Relaxed structures: MgGaNO

Films of MgGaNO with (100) faces were cut to different thicknesses. Each has the bulk's composition, and bare surfaces. Indices refer to the conventional cell of the ordered crystal (Pca21). The in-plane lattice was held at the bulk's, and all atoms relaxed.

MgGaNO (Pca21), relaxed in HSE06:
{"group": "Pca2_1", "cell": {"a": 5.606, "b": 6.446, "c": 5.189}, "sites": [["Ga", "4a", 0.0879, 0.6138, 0.0071], ["Mg", "4a", 0.0856, 0.1284, 0], ["N", "4a", 0.0921, 0.6185, 0.6372], ["O", "4a", 0.0744, 0.131, 0.6134]]}

MgGaNO (Pca21), relaxed in PBEsol:
{"group": "Pca2_1", "cell": {"a": 5.612, "b": 6.452, "c": 5.2}, "sites": [["Ga", "4a", 0.0879, 0.6134, 0.0071], ["Mg", "4a", 0.0856, 0.1288, 0.9996], ["N", "4a", 0.0925, 0.6183, 0.6379], ["O", "4a", 0.0742, 0.131, 0.6131]]}

The (100) surface of MgGaNO (Pca21), 5.6 Å film, relaxed in HSE06:
16
Lattice="6.4478 0 0 0 5.1883 0 0 0 16.8446" pbc="T T F"
N 3.996 4.453 6.498
O 0.846 4.541 6.726
Mg 0.826 2.658 6.764
Ga 3.962 2.704 6.894
Mg 5.619 5.184 7.347
O 5.602 1.974 7.442
Ga 2.481 5.114 7.378
N 2.459 1.828 7.522
N 2.459 4.423 9.323
O 5.602 4.568 9.403
Ga 2.481 2.52 9.466
Mg 5.619 2.589 9.498
Ga 3.962 0.11 9.951
Mg 0.826 0.064 10.081
O 0.846 1.947 10.118
N 3.996 1.859 10.347

The (100) surface of MgGaNO (Pca21), 5.6 Å film, relaxed in PBEsol:
16
Lattice="6.4522 0 0 0 5.1998 0 0 0 16.8446" pbc="T T F"
N 3.998 4.465 6.485
Mg 0.83 2.664 6.748
O 0.847 4.557 6.709
Ga 3.961 2.715 6.901
O 5.61 1.979 7.447
Ga 2.484 5.12 7.381
Mg 5.621 5.194 7.357
N 2.458 1.825 7.526
N 2.458 4.425 9.318
O 5.61 4.578 9.398
Ga 2.484 2.52 9.463
Mg 5.621 2.594 9.487
Ga 3.961 0.115 9.944
Mg 0.83 0.064 10.096
O 0.847 1.957 10.136
N 3.998 1.865 10.359

The (100) surface of MgGaNO (Pca21), 5.6 Å film, relaxed in r2SCAN:
16
Lattice="6.4438 0 0 0 5.1922 0 0 0 16.8446" pbc="T T F"
N 3.995 4.46 6.498
Mg 0.825 2.656 6.745
O 0.846 4.544 6.727
Ga 3.957 2.708 6.888
O 5.6 1.976 7.447
Ga 2.48 5.117 7.383
Mg 5.617 5.188 7.36
N 2.455 1.828 7.521
N 2.455 4.424 9.324
O 5.6 4.572 9.398
Ga 2.48 2.521 9.462
Mg 5.617 2.592 9.485
Ga 3.957 0.112 9.956
Mg 0.825 0.06 10.1
O 0.846 1.948 10.118
N 3.995 1.864 10.347

The (100) surface of MgGaNO (Pca21), 8.4 Å film, relaxed in HSE06:
24
Lattice="6.4478 0 0 0 5.1883 0 0 0 19.6507" pbc="T T F"
N 3.988 4.472 6.496
Mg 0.826 2.67 6.711
O 0.844 4.553 6.73
Ga 3.957 2.722 6.872
O 5.605 1.983 7.442
Ga 2.48 5.106 7.444
Mg 5.611 5.172 7.405
N 2.451 1.842 7.534
N 2.461 4.456 9.318
Ga 2.476 2.542 9.391
Mg 5.629 2.583 9.408
O 5.6 4.583 9.398
Mg 0.818 5.177 10.242
N 3.987 1.862 10.333
O 0.848 1.988 10.252
Ga 3.972 5.136 10.259
N 3.997 4.436 12.117
Ga 3.967 2.512 12.207
Mg 0.837 2.578 12.246
O 0.843 4.577 12.209
Ga 2.491 0.128 12.779
Mg 5.622 0.075 12.94
O 5.604 1.959 12.921
N 2.46 1.877 13.154

The (100) surface of MgGaNO (Pca21), 8.4 Å film, relaxed in PBEsol:
24
Lattice="6.4522 0 0 0 5.1998 0 0 0 19.6507" pbc="T T F"
N 3.989 4.484 6.481
Mg 0.831 2.675 6.697
O 0.845 4.569 6.714
Ga 3.957 2.734 6.877
O 5.614 1.986 7.439
Ga 2.483 5.113 7.444
Mg 5.612 5.184 7.406
N 2.453 1.838 7.537
N 2.461 4.462 9.316
Ga 2.48 2.547 9.391
Mg 5.633 2.591 9.403
O 5.604 4.595 9.394
Mg 0.819 5.191 10.248
N 3.991 1.862 10.335
O 0.848 1.995 10.256
Ga 3.972 5.147 10.26
N 3.999 4.437 12.113
Ga 3.969 2.513 12.206
Mg 0.84 2.584 12.245
O 0.839 4.586 12.212
Ga 2.496 0.134 12.773
O 5.607 1.969 12.936
Mg 5.621 0.075 12.953
N 2.464 1.885 13.169

The (100) surface of MgGaNO (Pca21), 8.4 Å film, relaxed in r2SCAN:
24
Lattice="6.4438 0 0 0 5.1922 0 0 0 19.6507" pbc="T T F"
N 3.985 4.477 6.497
Mg 0.825 2.667 6.694
O 0.843 4.554 6.73
Ga 3.951 2.725 6.869
O 5.603 1.983 7.443
Ga 2.478 5.109 7.448
Mg 5.608 5.177 7.41
N 2.447 1.84 7.535
N 2.457 4.461 9.32
Ga 2.475 2.547 9.389
Mg 5.628 2.588 9.402
O 5.596 4.588 9.397
Mg 0.815 5.184 10.249
N 3.986 1.865 10.33
O 0.848 1.992 10.254
Ga 3.968 5.143 10.261
N 3.997 4.436 12.116
Ga 3.966 2.513 12.203
Mg 0.836 2.581 12.24
O 0.84 4.579 12.207
Ga 2.492 0.129 12.782
O 5.601 1.958 12.92
Mg 5.619 0.07 12.956
N 2.458 1.88 13.154

The (100) surface of MgGaNO (Pca21), 11.2 Å film, relaxed in HSE06:
32
Lattice="6.4478 0 0 0 5.1883 0 0 0 22.4569" pbc="T T F"
N 3.992 4.479 6.498
Mg 0.83 2.673 6.708
O 0.847 4.557 6.731
Ga 3.959 2.728 6.864
O 5.607 1.988 7.44
Mg 5.614 5.174 7.421
N 2.457 1.847 7.538
Ga 2.483 5.108 7.452
N 2.463 4.463 9.318
Ga 2.479 2.553 9.384
Mg 5.629 2.595 9.391
O 5.599 4.591 9.407
N 3.991 1.866 10.342
O 0.844 1.989 10.254
Ga 3.961 5.131 10.303
Mg 0.827 5.169 10.277
N 3.991 4.461 12.115
Ga 3.961 2.537 12.154
Mg 0.827 2.575 12.179
O 0.844 4.584 12.203
Mg 5.629 0 13.065
N 2.463 1.868 13.139
O 5.599 1.997 13.05
Ga 2.479 5.148 13.073
N 2.457 4.441 14.919
Ga 2.483 2.514 15.005
Mg 5.614 2.579 15.036
O 5.607 4.582 15.017
Ga 3.959 0.134 15.593
Mg 0.83 0.079 15.749
O 0.847 1.963 15.726
N 3.992 1.885 15.959

The (100) surface of MgGaNO (Pca21), 11.2 Å film, relaxed in PBEsol:
32
Lattice="6.4522 0 0 0 5.1998 0 0 0 22.4569" pbc="T T F"
N 3.993 4.492 6.48
Mg 0.835 2.678 6.695
O 0.847 4.573 6.715
Ga 3.959 2.741 6.867
O 5.615 1.99 7.435
Ga 2.486 5.115 7.45
Mg 5.616 5.186 7.42
N 2.46 1.842 7.54
N 2.464 4.469 9.314
Ga 2.484 2.558 9.382
Mg 5.63 2.603 9.385
O 5.603 4.605 9.403
N 3.993 1.866 10.344
O 0.843 1.995 10.252
Ga 3.961 5.142 10.302
Mg 0.829 5.183 10.278
N 3.993 4.466 12.113
Ga 3.961 2.542 12.154
Mg 0.829 2.583 12.179
O 0.843 4.594 12.205
Mg 5.63 0.003 13.072
N 2.464 1.869 13.143
O 5.603 2.005 13.054
Ga 2.484 5.158 13.075
N 2.46 4.442 14.917
Ga 2.486 2.515 15.007
Mg 5.616 2.586 15.037
O 5.615 4.59 15.022
Ga 3.959 0.141 15.59
O 0.847 1.973 15.742
Mg 0.835 0.078 15.762
N 3.993 1.892 15.977

The (100) surface of MgGaNO (Pca21), 11.2 Å film, relaxed in r2SCAN:
32
Lattice="6.4438 0 0 0 5.1922 0 0 0 22.4569" pbc="T T F"
N 3.99 4.483 6.498
Mg 0.829 2.67 6.693
O 0.846 4.558 6.732
Ga 3.955 2.731 6.862
O 5.605 1.987 7.441
Mg 5.612 5.178 7.425
N 2.454 1.844 7.54
Ga 2.481 5.11 7.455
N 2.46 4.467 9.321
Ga 2.479 2.558 9.383
Mg 5.627 2.598 9.386
O 5.596 4.596 9.406
N 3.991 1.869 10.342
O 0.843 1.991 10.254
Ga 3.958 5.138 10.305
Mg 0.825 5.176 10.28
N 3.991 4.465 12.115
Ga 3.958 2.542 12.152
Mg 0.825 2.58 12.177
O 0.843 4.587 12.203
Mg 5.627 0.002 13.071
N 2.46 1.871 13.136
O 5.596 2 13.051
Ga 2.479 5.154 13.074
N 2.454 4.441 14.917
Ga 2.481 2.514 15.002
Mg 5.612 2.582 15.032
O 5.605 4.583 15.016
Ga 3.955 0.135 15.595
O 0.846 1.962 15.725
Mg 0.829 0.074 15.764
N 3.99 1.887 15.959

The (100) surface of MgGaNO (Pca21), 14.0 Å film, relaxed in HSE06:
40
Lattice="6.4478 0 0 0 5.1883 0 0 0 25.2631" pbc="T T F"
N 3.989 4.483 6.5
Mg 0.826 2.676 6.709
O 0.843 4.56 6.732
Ga 3.956 2.732 6.864
O 5.603 1.991 7.442
Mg 5.612 5.176 7.425
N 2.454 1.85 7.538
Ga 2.479 5.111 7.454
N 2.458 4.466 9.32
Ga 2.475 2.558 9.381
Mg 5.624 2.598 9.392
O 5.596 4.594 9.409
N 3.985 1.869 10.346
O 0.84 1.992 10.253
Ga 3.956 5.132 10.308
Mg 0.823 5.17 10.29
Ga 3.957 2.547 12.148
N 3.99 4.465 12.115
Mg 0.828 2.584 12.166
O 0.844 4.589 12.211
N 2.458 1.87 13.148
O 5.604 1.995 13.052
Ga 2.491 5.141 13.115
Mg 5.62 5.179 13.097
N 2.463 4.463 14.917
Ga 2.491 2.537 14.955
Mg 5.625 2.576 14.973
O 5.607 4.586 15.01
Mg 0.824 0.003 15.871
N 3.99 1.872 15.943
O 0.852 2 15.854
Ga 3.972 5.152 15.882
N 3.993 4.444 17.725
Ga 3.969 2.516 17.809
Mg 0.836 2.582 17.838
O 0.844 4.585 17.821
Ga 2.491 0.137 18.399
O 5.604 1.966 18.531
Mg 5.622 0.082 18.554
N 2.459 1.888 18.763

The (100) surface of MgGaNO (Pca21), 14.0 Å film, relaxed in PBEsol:
40
Lattice="6.4522 0 0 0 5.1998 0 0 0 25.2631" pbc="T T F"
N 3.991 4.496 6.481
Mg 0.833 2.681 6.694
O 0.845 4.576 6.713
Ga 3.958 2.744 6.865
O 5.612 1.993 7.436
Mg 5.615 5.188 7.422
N 2.458 1.845 7.538
Ga 2.483 5.118 7.45
N 2.459 4.473 9.315
Ga 2.48 2.563 9.378
Mg 5.625 2.606 9.385
O 5.6 4.608 9.404
O 0.841 1.997 10.25
N 3.987 1.868 10.347
Ga 3.956 5.142 10.306
Mg 0.825 5.184 10.29
Ga 3.957 2.552 12.147
N 3.991 4.47 12.112
Mg 0.832 2.593 12.164
O 0.844 4.601 12.212
O 5.608 2.001 13.051
Ga 2.495 5.152 13.116
Mg 5.621 5.193 13.099
N 2.461 1.871 13.151
N 2.465 4.468 14.917
Ga 2.496 2.542 14.957
Mg 5.627 2.584 14.973
O 5.611 4.597 15.013
Mg 0.827 0.006 15.878
N 3.993 1.873 15.949
O 0.852 2.008 15.859
Ga 3.972 5.163 15.885
N 3.994 4.445 17.725
Ga 3.969 2.518 17.813
Mg 0.838 2.588 17.841
O 0.84 4.593 17.827
Ga 2.495 0.144 18.398
O 5.607 1.976 18.55
Mg 5.62 0.081 18.569
N 2.461 1.896 18.782

The (100) surface of MgGaNO (Pca21), 14.0 Å film, relaxed in r2SCAN:
40
Lattice="6.4438 0 0 0 5.1922 0 0 0 25.2631" pbc="T T F"
N 3.987 4.487 6.5
Mg 0.825 2.672 6.694
O 0.843 4.56 6.732
Ga 3.952 2.734 6.862
O 5.602 1.99 7.444
Mg 5.609 5.18 7.429
N 2.451 1.847 7.54
Ga 2.477 5.113 7.458
N 2.455 4.47 9.322
Ga 2.475 2.562 9.381
Mg 5.622 2.601 9.387
O 5.592 4.599 9.409
N 3.984 1.87 10.346
O 0.84 1.993 10.253
Ga 3.953 5.138 10.31
Mg 0.821 5.176 10.293
Ga 3.954 2.551 12.147
N 3.988 4.469 12.116
Mg 0.826 2.589 12.164
O 0.843 4.593 12.212
N 2.455 1.872 13.147
O 5.601 1.996 13.052
Ga 2.49 5.147 13.116
Mg 5.617 5.185 13.099
N 2.46 4.467 14.917
Ga 2.491 2.542 14.953
Mg 5.623 2.58 14.97
O 5.604 4.589 15.01
Mg 0.822 0.005 15.876
N 3.989 1.874 15.941
O 0.851 2.003 15.855
Ga 3.969 5.158 15.882
N 3.993 4.443 17.723
Ga 3.967 2.517 17.805
Mg 0.834 2.584 17.834
O 0.842 4.586 17.819
Ga 2.492 0.138 18.401
O 5.601 1.964 18.531
Mg 5.618 0.076 18.569
N 2.457 1.891 18.763
